Relaxed structures: Fe2CoGe

One point defect at a time was put into Fe2CoGe: Fe vacancy; Co vacancy. The perfect cell has 32 atoms. Its lattice was held, and the atoms relaxed.

A neutral Fe vacancy in Fe2CoGe (P4/mmm), 32-atom cell, spin-polarized, relaxed in PBEsol:
{"group": "Fmmm", "cell": {"a": 7.474, "b": 13.917, "c": 13.917}, "sites": [["Co", "16j", 0.25, 0.25, 0.1245], ["Co", "16n", 0.2482, 0, 0.1255], ["Fe", "4a", 0, 0, 0], ["Fe", "8c", 0, 0.25, 0.25], ["Fe", "8h", 0, 0.2481, 0.5], ["Fe", "8i", 0, 0, 0.25], ["Fe", "16m", 0, 0.1205, 0.3776], ["Fe", "16m", 0, 0.1258, 0.1238], ["Ge", "16k", 0.25, 0.1256, 0.25], ["Ge", "16o", 0.2463, 0.1225, 0.5]]}

A neutral Fe vacancy in Fe2CoGe (P4/mmm), 32-atom cell, spin-polarized, relaxed in r2SCAN (doubtful):
{"group": "Fmmm", "cell": {"a": 7.524, "b": 14.415, "c": 14.415}, "sites": [["Co", "16j", 0.25, 0.25, 0.1239], ["Co", "16n", 0.2459, 0, 0.1267], ["Fe", "4a", 0, 0, 0], ["Fe", "8c", 0, 0.25, 0.25], ["Fe", "8h", 0, 0.2487, 0.5], ["Fe", "8i", 0, 0, 0.2515], ["Fe", "16m", 0, 0.122, 0.3766], ["Fe", "16m", 0, 0.1254, 0.1245], ["Ge", "16k", 0.25, 0.1249, 0.25], ["Ge", "16o", 0.2455, 0.1205, 0.5]]}

A neutral Co vacancy in Fe2CoGe (P4/mmm), 32-atom cell, spin-polarized, relaxed in PBEsol:
{"group": "I4/mmm", "cell": {"a": 9.841, "c": 7.474}, "sites": [["Co", "2b", 0, 0, 0.5], ["Co", "4c", 0, 0.5, 0], ["Co", "8h", 0.2479, 0.2479, 0], ["Fe", "16k", 0.1247, 0.3753, 0.25], ["Fe", "16m", 0.1246, 0.1246, 0.2491], ["Ge", "8i", 0, 0.2457, 0], ["Ge", "8j", 0, 0.2499, 0.5]]}

A neutral Co vacancy in Fe2CoGe (P4/mmm), 32-atom cell, spin-polarized, relaxed in r2SCAN (doubtful):
{"group": "I4/mmm", "cell": {"a": 10.193, "c": 7.524}, "sites": [["Co", "2b", 0, 0, 0.5], ["Co", "4c", 0, 0.5, 0], ["Co", "8h", 0.2471, 0.2471, 0], ["Fe", "16k", 0.1245, 0.3755, 0.25], ["Fe", "16m", 0.1254, 0.1254, 0.2516], ["Ge", "8i", 0, 0.2439, 0], ["Ge", "8j", 0, 0.2503, 0.5]]}
